Relaxed structures: InAl5As6

One point defect at a time was put into InAl5As6: As vacancy (next to 3 Al and 1 In); As vacancy (next to 4 Al); As-on-In antisite. The perfect cell has 48 atoms. Its lattice was held, and the atoms relaxed.

InAl5As6 (C2), relaxed in HSE06:
{"group": "C2", "cell": {"a": 5.75, "b": 17.241, "c": 5.75, "beta": 90.0}, "sites": [["Al", "2a", 0, 0.1677, 0], ["Al", "2a", 0, 0.8323, 0], ["Al", "2b", 0, 0.3307, 0.5], ["Al", "2b", 0, 0.6692, 0.5], ["Al", "2b", 0, 0, 0.5], ["As", "4c", 0.239, 0.0877, 0.2624], ["As", "4c", 0.239, 0.9123, 0.7376], ["As", "4c", 0.25, 0.75, 0.2459], ["In", "2a", 0, 0.5, 0]]}

InAl5As6 (C2), relaxed in PBEsol:
{"group": "C2", "cell": {"a": 5.74, "b": 17.21, "c": 5.739, "beta": 90.0}, "sites": [["Al", "2a", 0, 0.1676, 0], ["Al", "2a", 0, 0.8324, 0], ["Al", "2b", 0, 0.3307, 0.5], ["Al", "2b", 0, 0.6694, 0.5], ["Al", "2b", 0, 0, 0.5], ["As", "4c", 0.2391, 0.0877, 0.2627], ["As", "4c", 0.2391, 0.9123, 0.7375], ["As", "4c", 0.2499, 0.25, 0.7542], ["In", "2a", 0, 0.5001, 0]]}

InAl5As6 (C2), relaxed in r2SCAN:
{"group": "C2", "cell": {"a": 5.746, "b": 17.231, "c": 5.746, "beta": 90.0}, "sites": [["Al", "2a", 0, 0.1677, 0], ["Al", "2a", 0, 0.8323, 0], ["Al", "2b", 0, 0.3308, 0.5], ["Al", "2b", 0, 0.6693, 0.5], ["Al", "2b", 0, 0, 0.5], ["As", "4c", 0.2387, 0.0878, 0.2628], ["As", "4c", 0.2387, 0.9122, 0.7373], ["As", "4c", 0.25, 0.25, 0.7541], ["In", "2a", 0, 0.5, 0]]}

A neutral As vacancy (next to 3 Al and 1 In) in InAl5As6 (C2), 48-atom cell, spin-polarized, relaxed in HSE06:
47
Lattice="2.8749 -8.6206 5.7497 2.8749 8.6206 5.7497 -11.4996 0 0" pbc="T T T"
In -2.892 -0.028 0.026
In -9.097 0.413 0.689
As -1.386 -1.618 1.441
As -7.221 -1.413 1.483
As -4.394 1.503 1.512
Al 0.141 -0.123 2.649
Al -8.522 2.82 2.719
Al -2.882 -2.976 2.85
Al -8.6 -2.906 2.855
Al -5.759 -0.038 2.885
Al -2.864 2.869 2.871
As -1.235 1.451 4.082
As -4.345 -1.535 4.221
As 1.393 -1.534 4.244
As 1.493 4.207 4.226
As -7.109 -4.305 4.306
As -1.433 -4.332 4.337
As -7.112 1.489 4.26
As -4.291 4.302 4.328
Al 2.678 -5.521 5.48
Al -8.589 5.692 5.646
Al -2.905 -5.733 5.745
Al -0.017 -2.883 5.748
In -2.783 -0.008 5.664
Al 0.009 2.874 5.689
Al -5.713 -2.87 5.777
In 2.846 0.015 5.78
Al -5.723 2.88 5.752
Al -2.93 5.769 5.766
As -7.173 4.303 7.15
As -1.464 4.282 7.128
As 1.45 -4.315 7.18
As -4.241 -4.233 7.193
As -4.317 1.477 7.214
As -7.11 -1.496 7.264
As -1.352 -1.49 7.279
As 1.306 1.511 7.298
Al 2.919 -2.922 8.633
Al -5.652 -0.048 8.628
Al -2.816 2.835 8.631
Al 2.861 2.923 8.59
Al -2.864 -2.821 8.715
Al -0.082 0.031 8.74
As 4.362 1.451 9.942
As 1.37 -1.528 9.99
As -4.277 -1.365 10.162
As -1.547 1.433 10.206

A neutral As vacancy (next to 3 Al and 1 In) in InAl5As6 (C2), 48-atom cell, spin-polarized, relaxed in PBEsol:
47
Lattice="2.8698 -8.6051 5.7394 2.8698 8.6051 5.7394 -11.4793 0 0" pbc="T T T"
In -9.19 0.498 0.565
As -1.361 -1.571 1.431
As -7.28 -1.364 1.439
As -4.375 1.499 1.506
Al 0.143 -0.096 2.702
Al -8.583 -2.902 2.842
Al -2.865 -2.945 2.845
Al -5.771 -0.04 2.846
Al -8.534 2.86 2.801
Al -2.836 2.889 2.838
As -1.234 1.468 4.088
As -4.349 -1.52 4.199
As 1.401 -1.532 4.242
As 1.462 4.23 4.249
As -7.125 -4.303 4.286
As -1.438 -4.319 4.331
As -7.114 1.475 4.254
As -4.278 4.293 4.312
Al -8.503 -5.799 5.658
Al -2.9 -5.727 5.746
Al -5.726 -2.876 5.73
Al 0.024 -2.923 5.742
In -2.778 -0.019 5.652
Al -5.709 2.875 5.736
Al -0.002 2.878 5.708
Al -8.562 5.696 5.65
In 2.824 0.016 5.794
Al -2.951 5.787 5.761
As 1.526 -4.384 7.105
As -7.164 4.292 7.135
As -1.464 4.309 7.115
As -4.277 -4.243 7.182
As -7.106 -1.508 7.242
As -1.342 -1.518 7.25
As -4.301 1.475 7.196
As 1.288 1.514 7.313
Al 2.878 -2.934 8.589
Al -5.677 -0.038 8.596
Al -2.82 2.869 8.614
Al 2.87 2.915 8.599
Al -2.859 -2.826 8.697
Al -0.102 0.011 8.73
As 4.39 1.48 9.929
As 1.362 -1.531 9.968
As -4.282 -1.356 10.119
As -1.562 1.441 10.187
In 2.868 -0.006 11.459

A neutral As vacancy (next to 3 Al and 1 In) in InAl5As6 (C2), 48-atom cell, spin-polarized, relaxed in r2SCAN:
47
Lattice="2.873 -8.6154 5.746 2.873 8.6154 5.746 -11.4919 0 0" pbc="T T T"
In -2.865 -0.004 0.004
In -9.186 0.305 0.569
As -1.386 -1.598 1.455
As -7.231 -1.415 1.466
As -4.38 1.512 1.506
Al 0.164 -0.149 2.676
Al -5.774 -0.018 2.849
Al -8.585 2.963 2.761
Al -2.884 -2.965 2.852
Al -8.589 -2.916 2.855
Al -2.834 2.873 2.861
As -1.21 1.45 4.081
As -4.355 -1.506 4.198
As -7.171 1.509 4.197
As -7.107 -4.291 4.295
As -1.441 -4.332 4.338
As 1.396 -1.563 4.254
As -4.282 4.289 4.318
As 1.441 4.265 4.27
Al -8.551 -5.66 5.683
Al -2.911 -5.746 5.735
Al -5.717 -2.85 5.74
In -2.777 -0.008 5.655
Al -5.743 2.874 5.717
Al 0.008 2.866 5.713
Al -8.592 5.694 5.677
Al 0.002 -2.919 5.755
In 2.829 0.02 5.772
Al -2.93 5.765 5.761
As -7.167 4.291 7.146
As -1.464 4.283 7.127
As 1.488 -4.341 7.162
As -4.253 -4.225 7.159
As -7.114 -1.491 7.249
As -4.328 1.481 7.191
As -1.341 -1.501 7.264
As 1.321 1.517 7.323
Al 2.879 -2.897 8.617
Al -5.682 -0.027 8.611
Al -2.832 2.851 8.624
Al 2.895 2.917 8.629
Al -2.845 -2.843 8.685
Al -0.092 0.029 8.736
As 1.36 -1.51 9.992
As 4.439 1.497 9.998
As -4.315 -1.417 10.091
As -1.568 1.427 10.192

A neutral As vacancy (next to 4 Al) in InAl5As6 (C2), 48-atom cell, spin-polarized, relaxed in HSE06:
47
Lattice="2.8749 -8.6206 5.7497 2.8749 8.6206 5.7497 -11.4996 0 0" pbc="T T T"
In -2.868 -0.029 0.025
As -7.126 -1.509 1.503
As -1.379 -1.525 1.545
As -10.138 1.496 1.472
As -4.356 1.519 1.524
Al -8.696 2.991 2.773
Al -8.639 -2.918 2.859
Al -2.912 -2.864 2.914
Al -0.006 0.036 2.898
Al -5.791 0.054 2.871
Al -2.83 2.915 2.908
As 1.361 -1.512 4.242
As -7.208 1.597 4.224
As -7.16 -4.298 4.308
As -1.462 -4.322 4.332
As -4.353 -1.391 4.271
As -1.177 1.704 4.308
As -4.312 4.304 4.343
Al -2.882 -5.771 5.742
Al -8.609 -5.733 5.713
Al -0.032 -2.891 5.747
Al -5.723 -2.849 5.709
In 2.849 0.02 5.745
In -2.759 0.127 5.745
In -5.843 8.496 5.712
Al -5.767 2.89 5.765
Al 0.353 3.261 5.766
Al 2.525 5.387 5.788
Al -2.858 5.72 5.754
As -4.307 -4.292 7.121
As 1.432 -4.334 7.127
As -7.11 -1.508 7.229
As -7.219 4.289 7.173
As -1.404 4.333 7.176
As -1.395 -1.514 7.275
As -4.376 1.498 7.273
As 1.382 1.543 7.264
Al 2.933 -2.987 8.527
Al 0.03 -0.029 8.612
Al -2.844 2.896 8.613
Al -2.918 -2.927 8.653
Al -5.733 -0.055 8.651
Al 2.896 2.885 8.656
As 1.452 -1.583 9.971
As -1.398 1.428 10.004
As 4.39 1.474 10.006
As -4.568 -1.716 10.057

A neutral As vacancy (next to 4 Al) in InAl5As6 (C2), 48-atom cell, spin-polarized, relaxed in PBEsol:
47
Lattice="2.8698 -8.6051 5.7394 2.8698 8.6051 5.7394 -11.4793 0 0" pbc="T T T"
As -7.108 -1.507 1.501
As -1.375 -1.526 1.532
As -10.116 1.508 1.48
As -4.35 1.517 1.521
Al -8.769 3.073 2.824
Al -8.621 -2.915 2.853
Al -2.908 -2.857 2.908
Al -0.001 0.032 2.884
Al -5.802 0.075 2.868
Al -2.824 2.912 2.895
As 1.361 -1.511 4.233
As -7.231 1.622 4.207
As -7.141 -4.294 4.299
As -1.466 -4.31 4.334
As -4.351 -1.375 4.254
As -1.181 1.692 4.294
As -4.304 4.296 4.335
Al -2.889 -5.761 5.741
Al -8.599 -5.728 5.7
Al -0.022 -2.885 5.745
Al -5.708 -2.836 5.699
In 2.851 0.016 5.74
In -2.755 0.123 5.738
Al -5.765 2.879 5.747
Al 0.335 3.237 5.724
Al -2.844 5.717 5.733
In -5.827 8.494 5.715
Al 2.539 5.398 5.753
In -0.005 8.569 5.757
As -4.318 -4.287 7.123
As 1.447 -4.322 7.126
As -7.102 -1.519 7.226
As 1.373 1.544 7.242
As -7.213 4.284 7.154
As -1.394 4.323 7.154
As -1.392 -1.514 7.264
As -4.371 1.497 7.257
Al 3.02 -3.076 8.569
Al -2.914 -2.924 8.637
Al -5.726 -0.055 8.629
Al 0.047 -0.045 8.596
Al -2.832 2.886 8.593
Al 2.881 2.885 8.641
As 1.483 -1.612 9.931
As -4.552 -1.7 10.042
As -1.387 1.417 9.982
As 4.375 1.471 9.982

A neutral As vacancy (next to 4 Al) in InAl5As6 (C2), 48-atom cell, spin-polarized, relaxed in r2SCAN:
47
Lattice="2.873 -8.6154 5.746 2.873 8.6154 5.746 -11.4919 0 0" pbc="T T T"
In -2.868 -0.028 0.024
As -7.12 -1.51 1.504
As -1.378 -1.526 1.544
As -10.13 1.5 1.475
As -4.356 1.52 1.525
Al -8.692 2.992 2.781
Al -8.634 -2.916 2.857
Al -2.909 -2.864 2.912
Al -0.003 0.034 2.892
Al -5.786 0.052 2.869
Al -2.83 2.915 2.903
As 1.358 -1.513 4.237
As -7.199 1.594 4.221
As -7.157 -4.296 4.306
As -1.46 -4.318 4.332
As -4.354 -1.397 4.266
As -1.183 1.695 4.298
As -4.309 4.302 4.341
Al -2.88 -5.764 5.74
Al -8.605 -5.729 5.711
Al -5.721 -2.85 5.708
Al -0.029 -2.889 5.745
In 2.849 0.017 5.743
In -2.761 0.122 5.741
Al -2.856 5.718 5.749
In -5.835 8.499 5.71
Al -5.762 2.888 5.761
Al 0.339 3.248 5.756
Al 2.537 5.396 5.779
As -4.306 -4.291 7.119
As 1.433 -4.329 7.125
As -7.106 -1.513 7.23
As -7.214 4.285 7.169
As -1.404 4.332 7.171
As -1.391 -1.515 7.271
As -4.375 1.499 7.27
As 1.38 1.544 7.26
Al 2.935 -2.992 8.535
Al -2.914 -2.926 8.646
Al -5.732 -0.053 8.643
Al 0.029 -0.027 8.605
Al -2.843 2.896 8.606
Al 2.893 2.884 8.651
As -4.558 -1.707 10.045
As 1.447 -1.581 9.962
As -1.393 1.434 9.995
As 4.388 1.476 9.998

A neutral As-on-In antisite in InAl5As6 (C2), 48-atom cell, relaxed in HSE06:
48
Lattice="2.8749 -8.6206 5.7497 2.8749 8.6206 5.7497 -11.4996 0 0" pbc="T T T"
As -8.625 0.001 0
As -7.129 -1.515 1.505
As -1.377 -1.515 1.512
As -10.121 1.516 1.51
As -4.375 1.513 1.507
Al -8.634 -2.917 2.873
Al -2.881 -2.922 2.875
Al -5.758 0.008 2.868
Al 0.007 -0.009 2.87
Al -8.617 2.922 2.875
Al -2.868 2.915 2.871
As -4.383 -1.508 4.232
As 1.375 -1.513 4.245
As -7.126 1.514 4.243
As -1.364 1.51 4.233
As -7.188 -4.302 4.334
As -1.444 -4.312 4.338
As -4.31 4.305 4.333
As 1.443 4.311 4.338
Al -8.619 -5.731 5.743
Al -5.75 -2.885 5.75
Al 0 -2.894 5.75
In -2.874 0.001 5.742
Al -5.75 2.89 5.75
Al 0 2.89 5.75
Al -2.878 5.73 5.741
In 0 8.618 5.75
Al -2.881 -5.731 5.756
In 2.874 0.001 5.758
Al 2.878 5.73 5.759
As -4.312 -4.302 7.166
As 1.444 -4.312 7.161
As -7.19 4.305 7.167
As -1.443 4.311 7.161
As -7.116 -1.508 7.267
As -1.375 -1.513 7.255
As -4.374 1.514 7.256
As 1.364 1.51 7.267
Al -2.866 -2.917 8.627
Al 2.881 -2.922 8.625
Al -5.742 0.008 8.631
Al -0.007 -0.009 8.629
Al -2.882 2.922 8.625
Al 2.868 2.915 8.628
As -4.371 -1.515 9.994
As 1.377 -1.515 9.988
As -1.379 1.516 9.99
As 4.375 1.513 9.992

A neutral As-on-In antisite in InAl5As6 (C2), 48-atom cell, relaxed in PBEsol:
48
Lattice="2.8698 -8.6051 5.7394 2.8698 8.6051 5.7394 -11.4793 0 0" pbc="T T T"
As -8.609 0 0
As -7.119 -1.51 1.502
As -1.376 -1.513 1.51
As -10.099 1.511 1.505
As -4.366 1.511 1.506
Al -8.619 -2.913 2.867
Al -2.877 -2.918 2.87
Al -5.749 0.009 2.863
Al 0.009 -0.011 2.864
Al -8.601 2.918 2.87
Al -2.862 2.911 2.865
As -4.376 -1.505 4.222
As 1.374 -1.51 4.238
As -7.115 1.511 4.237
As -1.359 1.507 4.221
As -7.174 -4.292 4.325
As -1.444 -4.306 4.332
As -4.302 4.296 4.325
As 1.442 4.303 4.331
Al -8.602 -5.723 5.731
Al -2.877 -5.723 5.747
Al -5.74 -2.876 5.739
Al 0 -2.888 5.739
In -2.868 0.001 5.728
Al -5.74 2.883 5.739
Al 0 2.884 5.739
Al -2.873 5.722 5.73
Al 2.873 5.722 5.749
In 0 8.602 5.739
In 2.868 0.001 5.751
As 1.444 -4.306 7.147
As -1.442 4.303 7.148
As -4.305 -4.292 7.154
As -1.374 -1.51 7.241
As -4.364 1.511 7.242
As -7.178 4.296 7.154
As -7.103 -1.505 7.257
As 1.359 1.507 7.258
Al -2.86 -2.913 8.611
Al 2.877 -2.918 8.609
Al -5.73 0.009 8.616
Al -0.009 -0.011 8.615
Al -2.878 2.918 8.609
Al 2.862 2.911 8.613
As -4.36 -1.51 9.977
As 1.376 -1.513 9.969
As -1.38 1.511 9.974
As 4.366 1.511 9.973

A neutral As-on-In antisite in InAl5As6 (C2), 48-atom cell, relaxed in r2SCAN:
48
Lattice="2.873 -8.6154 5.746 2.873 8.6154 5.746 -11.4919 0 0" pbc="T T T"
As -8.619 0 0
As -7.119 -1.519 1.509
As -1.374 -1.516 1.512
As -10.12 1.519 1.514
As -4.373 1.514 1.508
Al -8.628 -2.916 2.871
Al -2.879 -2.919 2.873
Al -5.753 0.009 2.867
Al 0.006 -0.009 2.869
Al -8.612 2.92 2.873
Al -2.866 2.914 2.87
As -4.382 -1.509 4.228
As 1.372 -1.514 4.24
As -7.119 1.515 4.239
As -1.362 1.51 4.229
As -7.183 -4.3 4.331
As -1.443 -4.31 4.335
As -4.307 4.302 4.33
As 1.441 4.308 4.336
Al -8.614 -5.727 5.74
Al -5.746 -2.884 5.746
Al 0 -2.892 5.746
In -2.872 0.001 5.739
Al -5.746 2.889 5.746
Al 0 2.889 5.746
Al -2.875 5.726 5.737
In 0 8.613 5.746
Al -2.878 -5.727 5.753
In 2.872 0.001 5.753
Al 2.875 5.726 5.755
As -4.309 -4.3 7.161
As 1.443 -4.31 7.157
As -7.185 4.302 7.162
As -1.441 4.308 7.156
As -7.11 -1.509 7.264
As -1.372 -1.514 7.252
As -4.373 1.515 7.253
As 1.362 1.51 7.263
Al -2.864 -2.916 8.621
Al 2.879 -2.919 8.619
Al -5.739 0.009 8.625
Al -0.006 -0.009 8.623
Al -2.88 2.92 8.619
Al 2.866 2.914 8.622
As -4.373 -1.519 9.983
As 1.374 -1.516 9.98
As -1.372 1.519 9.979
As 4.373 1.514 9.984
